Computed properties of In4PAsSb2 (Amm2)

The starting structure is that of InAs (F-43m), with 1/2 of the As replaced by Sb and 1/4 of the As replaced by P in one ordered arrangement.

Method
We optimised the atoms and lattice with plane-wave r2SCAN in VASP, keeping the symmetry. For comparison we relaxed it with PBEsol (VASP).

Computing times, on virtual CPUs of a shared Intel Xeon server
Method | k-points | One run
r2SCAN (VASP) | 6×4×4 | not given
PBEsol (VASP) | 6×4×4 | not given
LAK (VASP) | 6×4×4 | not given
SCAN0 (VASP) | 3×2×2 | not given
HSE06 (PySCF) | 3×2×2 | 46 min on 1 CPU
One run is the wall time to compute the 8-atom cell from scratch, at fixed geometry with those k-points, plus any analysis of its bands, orbitals and charges, which differs between methods.

The formation energy's elemental references include orthorhombic P. The hardness isn't simulated, but is estimated as 0.151 times the shear modulus, by Teter's empirical rule. In tests on known covalent crystals, that was typically within 20% of the measured hardness, and at times 50% off. It leaves out the hardening of real samples by alloying, dopants and other defects.

Structure
The crystal is orthorhombic (Amm2). Its primitive cell in JSON:
{"lattice_angstrom": [[4.4408, 0.0, 0.0], [0.0, 4.4416, 6.2929], [0.0, -4.4416, 6.2929]], "species": ["P", "As", "In", "In", "In", "In", "Sb", "Sb"], "fractional": [[0.5, 0.5006, 0.5006], [0.5, 0.9991, 0.9991], [0.5, 0.63, 0.1409], [0.0, 0.6129, 0.6129], [0.0, 0.1164, 0.1164], [0.5, 0.1409, 0.63], [0.0, 0.5003, 0.9997], [0.0, 0.9997, 0.5003]]}

Properties
Formation energy (eV/atom): r2SCAN gives −0.271, PBEsol gives −0.099
Volume per atom (Å³): r2SCAN gives 31.03, PBEsol gives 30.58
Bulk modulus (GPa): r2SCAN gives 51, PBEsol gives 50
Vickers hardness estimate (GPa): r2SCAN gives 3.8, PBEsol gives 3.5

It has no band gap in r2SCAN. SCAN0 typically makes a semiconductor's gap 0.7 eV too wide. The hybrid SCAN0 in the program VASP disagrees on the band gap, giving 0.93 eV.

Stability
At 0 K, PBEsol finds no imaginary vibration at the zone centre.